Relaxed structures: NiSi2

Films of NiSi2 with (100) faces were cut to different thicknesses. Each has the bulk's composition, and bare surfaces. The in-plane lattice was held at the bulk's, and all atoms relaxed.

The (100) surface of NiSi2 (I4/mcm), 5.5 Å film, relaxed in PBEsol:
12
Lattice="5.4975 0 0 0 4.8349 0 0 0 17.4582" pbc="T T F"
Si 4.428 0 6.641
Si 1.069 2.417 6.641
Ni 2.749 1.209 7.566
Ni 2.749 3.626 7.566
Si 0.862 0 7.994
Si 4.635 2.417 7.994
Si 3.611 0 9.464
Si 1.886 2.417 9.464
Ni 0 1.209 9.892
Ni 0 3.626 9.892
Si 1.679 0 10.817
Si 3.818 2.417 10.817

The (100) surface of NiSi2 (I4/mcm), 8.2 Å film, relaxed in PBEsol:
18
Lattice="5.4975 0 0 0 4.8349 0 0 0 20.2071" pbc="T T F"
Si 4.505 0 6.577
Si 0.992 2.417 6.577
Ni 2.749 1.209 7.502
Ni 2.749 3.626 7.502
Si 0.853 0 8.053
Si 4.644 2.417 8.053
Si 3.645 0 9.275
Si 1.852 2.417 9.275
Ni 0 1.209 10.104
Ni 0 3.626 10.104
Si 1.852 0 10.932
Si 3.645 2.417 10.932
Si 4.644 0 12.154
Si 0.853 2.417 12.154
Ni 2.749 1.209 12.705
Ni 2.749 3.626 12.705
Si 0.992 0 13.63
Si 4.505 2.417 13.63

The (100) surface of NiSi2 (I4/mcm), 11.0 Å film, relaxed in PBEsol:
24
Lattice="5.4975 0 0 0 4.8349 0 0 0 22.9559" pbc="T T F"
Si 4.479 0 6.569
Si 1.018 2.417 6.569
Ni 2.749 1.209 7.505
Ni 2.749 3.626 7.505
Si 0.841 0 8.035
Si 4.656 2.417 8.035
Si 3.652 0 9.265
Si 1.845 2.417 9.265
Ni 0 1.209 10.122
Ni 0 3.626 10.122
Si 1.892 0 10.936
Si 3.605 2.417 10.936
Si 4.641 0 12.02
Si 0.856 2.417 12.02
Ni 2.749 1.209 12.834
Ni 2.749 3.626 12.834
Si 0.903 0 13.691
Si 4.594 2.417 13.691
Si 3.59 0 14.921
Si 1.908 2.417 14.921
Ni 0 1.209 15.451
Ni 0 3.626 15.451
Si 1.731 0 16.387
Si 3.767 2.417 16.387
